Relaxed structures: InN

One point defect at a time was put into InN: N vacancy; In vacancy; In interstitial. The perfect cell has 32 atoms. Its lattice was held, and the atoms relaxed.

A neutral In vacancy in InN (F-43m), 32-atom cell, spin-polarized, relaxed in PBEsol (GPAW):
{"group": "I-43m", "cell": {"a": 9.959}, "sites": [["In", "6b", 0, 0, 0.5], ["In", "24g", 0.0032, 0.2499, 0.7501], ["N", "8c", 0.1383, 0.1383, 0.1383], ["N", "24g", 0.1236, 0.3749, 0.3749]]}

A neutral In interstitial in InN (F-43m), 32-atom cell, relaxed in PBEsol (GPAW):
33
Lattice="-4.9796 4.9796 -4.9796 -4.9796 -4.9796 -4.9796 -4.9796 4.9796 4.9796" pbc="T T T"
In -7.578 0.042 -7.429
N -9.027 1.153 -6.319
N -6.323 -1.231 -6.237
In -8.083 2.486 -4.975
In -5.536 2.485 -4.975
N -8.679 -1.155 -3.875
N -3.889 3.697 -3.775
N -11.301 6.213 -3.722
N -6.321 6.212 -3.723
N -3.696 -1.389 -3.649
N -9.027 3.829 -3.643
N -5.776 0.943 -3.433
In -7.508 0.07 -2.559
In -5.152 -2.457 -2.504
In -10.133 2.459 -2.477
In -7.578 4.94 -2.532
In -2.536 -0.066 -2.424
In -4.903 2.48 -2.204
N -6.372 -1.227 -1.263
N -8.679 1.385 -1.335
N -6.323 3.747 -1.259
N -8.868 6.265 -1.207
N -3.696 1.159 -1.101
In -5.152 0.014 -0.033
In -9.888 0.282 -0.015
In -7.474 2.487 -0.002
In -2.494 2.492 0.002
In -9.883 4.694 0.01
In -5.153 4.967 0.031
In -7.485 7.471 -0.001
N -6.373 6.208 1.262
In -4.909 2.505 2.208
N -5.798 4.026 3.443
